Relaxed structures: In5P3Sb2

Films of In5P3Sb2 with (100) faces were cut to different thicknesses. Each has the bulk's composition, and bare surfaces. Indices refer to the conventional cell of the ordered crystal (I-4m2). On the cubic axes of the simpler crystal in which P and Sb aren't told apart, (100) is of the type {110}. The in-plane lattice was held at the bulk's, and all atoms relaxed.

The (100) surface of In5P3Sb2 (I-4m2), 4.3 Å film, relaxed in PBEsol:
20
Lattice="4.3392 0 0 0 30.6291 0 0 0 15.1697" pbc="T T F"
Sb 0 4.392 5.499
Sb 0 10.44 5.532
P 0 16.807 6.648
In 2.17 3.25 6.778
In 2.17 9.281 6.801
P 0 22.687 6.784
P 0 28.726 6.797
In 2.17 15.667 7.342
In 0 6.41 7.415
In 0 12.513 7.378
In 0 0.352 7.828
In 2.17 21.724 7.755
In 2.17 27.828 7.791
P 2.17 7.373 8.386
P 2.17 13.412 8.372
In 0 18.565 8.391
In 0 24.595 8.368
P 2.17 1.492 8.522
Sb 2.17 25.754 9.638
Sb 2.17 19.707 9.671

The (100) surface of In5P3Sb2 (I-4m2), 6.5 Å film, relaxed in PBEsol:
30
Lattice="4.3392 0 0 0 30.6291 0 0 0 17.3393" pbc="T T F"
Sb 0 4.698 6.083
Sb 0 10.746 6.084
P 0 16.569 6.366
P 0 22.995 6.365
P 0 29.398 6.363
In 2.17 3.216 6.917
In 2.17 9.266 6.927
In 2.17 15.346 6.937
In 2.17 21.738 6.871
In 2.17 28.148 6.871
P 2.17 1.375 8.67
In 0 5.945 8.67
P 2.17 7.416 8.67
In 0 11.999 8.67
P 2.17 13.465 8.67
In 0 17.749 8.67
Sb 2.17 19.547 8.67
In 0 24.158 8.67
Sb 2.17 25.955 8.67
In 0 30.561 8.67
In 2.17 3.216 10.423
In 2.17 9.266 10.413
In 2.17 15.346 10.403
In 2.17 21.738 10.468
In 2.17 28.148 10.468
P 0 16.569 10.973
P 0 22.995 10.975
P 0 29.398 10.977
Sb 0 4.698 11.256
Sb 0 10.746 11.255

The (100) surface of In5P3Sb2 (I-4m2), 8.7 Å film, relaxed in PBEsol:
40
Lattice="4.3392 0 0 0 30.6291 0 0 0 19.509" pbc="T T F"
P 0 23.181 5.759
P 0 16.293 5.931
In 2.17 21.954 6.312
Sb 0 10.357 6.379
P 0 29.792 6.569
Sb 0 4.691 6.727
In 2.17 15.242 6.784
In 2.17 28.504 6.957
In 2.17 9.128 7.585
In 2.17 3.283 7.712
In 0 17.937 7.878
Sb 2.17 19.689 7.943
In 0 24.366 8.017
Sb 2.17 26.091 8.354
In 0 12.097 8.609
P 2.17 13.531 8.641
In 0 -0.002 8.982
In 0 6.021 9.226
P 2.17 1.376 9.347
P 2.17 7.447 9.454
P 0 22.761 10.055
P 0 16.69 10.162
In 2.17 21.336 10.283
In 2.17 15.313 10.527
In 2.17 27.411 10.9
P 0 28.846 10.868
Sb 0 10.776 11.155
In 2.17 9.052 11.492
In 2.17 2.622 11.631
Sb 0 4.374 11.566
In 0 18.597 11.797
In 0 24.443 11.924
In 0 13.189 12.552
In 0 30.557 12.725
Sb 2.17 20.005 12.782
P 2.17 14.477 12.939
Sb 2.17 25.671 13.13
In 0 6.639 13.197
P 2.17 0.979 13.578
P 2.17 7.866 13.75
